Crystal record: Ta2WAu (Ama2)

Ta2WAu was built from V3Au (Pm-3n) by replacing V by W, then replacing 66.7% of the W by Ta in an ordered pattern.

How was it computed?
We optimised the atoms and lattice with plane-wave r2SCAN in our DFT code, keeping the symmetry. We then ran the hybrid HSE06 (our DFT code) and the hybrid HSE12 (our DFT code) on the result. For comparison we relaxed it with the machine-learned potential PET-OMAD-S.

Computing times, on virtual CPUs of a shared AMD EPYC server
Method | k-points | One run
r2SCAN (our DFT code) | 8×8×8 | 2.5 min on 1 CPU
r2SCAN (VASP) | 8×8×8 | not given
OFR2 (VASP) | 8×8×8 | not given
r2SCAN+SOC (our DFT code) | 8×8×8 | 3.1 min on 2 CPUs
HSE06 (our DFT code) | 7×7×7 | 65 s on 8 CPUs
HSE12 (our DFT code) | 7×7×7 | 88 s on 8 CPUs
PET-OMAD-S | n/a | under 1 s on 1 CPU
One run is the wall time to compute the 8-atom cell from scratch, at fixed geometry with those k-points, plus any analysis of its bands, orbitals and charges, which differs between methods.

HSE06 tends to make a metal's bands too wide and its moments too large, so a GGA is often nearer to measurement. HSE12 tends to make a metal's bands too wide and its moments too large, so a GGA is often nearer to measurement. HSE12 is a refit of the screened hybrid HSE06, with more exact exchange. The density of states is a broadened average over interpolated bands, and can be 20% or more from the value at the Fermi level itself.

Where are the atoms?
The crystal is orthorhombic (Ama2). Its primitive cell in extended XYZ format, in Å:
8
Lattice="5.1663 0 0 0 5.1458 0.0011 0 0.0011 5.1458" pbc="T T T"
Ta 1.292 0.048 2.525
Ta 3.875 0.048 2.525
Ta 2.583 3.85 0.045
Ta 0 2.529 3.869
W 2.583 1.274 0.038
W 0 2.535 1.299
Au 0 5.118 5.109
Au 2.583 2.612 2.603

What does the calculation predict?
Property | Method and value
Formation energy (eV/atom) | r2SCAN gives 0.082, PET-OMAD-S gives 0.042
Volume per atom (Å³) | r2SCAN gives 17.10, PET-OMAD-S gives 16.81
Bulk modulus (GPa) | PET-OMAD-S gives 219
Density of states within 0.4 eV of E_F (states/eV per atom) | r2SCAN gives 1.02, HSE06 gives 0.85, HSE12 gives 0.74

It has no band gap in r2SCAN, and the states at the Fermi level are mainly Ta d and W d. It has none in HSE06 or HSE12 either.

What is known of its stability?
At 0 K, PET-OMAD-S finds no imaginary vibration in a supercell of 64 atoms. In r2SCAN it is unstable against its elements.